Relaxed structures: SnC

Hydrostatic pressure was applied to SnC. The atoms and the lattice relaxed at each pressure.

SnC (F-43m), at 4 GPa, relaxed in PBE (ABINIT):
{"group": "F-43m", "cell": {"a": 5.038}, "sites": [["C", "4d", 0.25, 0.25, 0.75], ["Sn", "4a", 0, 0, 0]]}

SnC (F-43m), at 8 GPa, relaxed in PBE (ABINIT):
{"group": "F-43m", "cell": {"a": 4.993}, "sites": [["C", "4d", 0.25, 0.25, 0.75], ["Sn", "4a", 0, 0, 0]]}

SnC (F-43m), at 12 GPa, relaxed in PBE (ABINIT):
{"group": "F-43m", "cell": {"a": 4.953}, "sites": [["C", "4d", 0.25, 0.25, 0.75], ["Sn", "4a", 0, 0, 0]]}
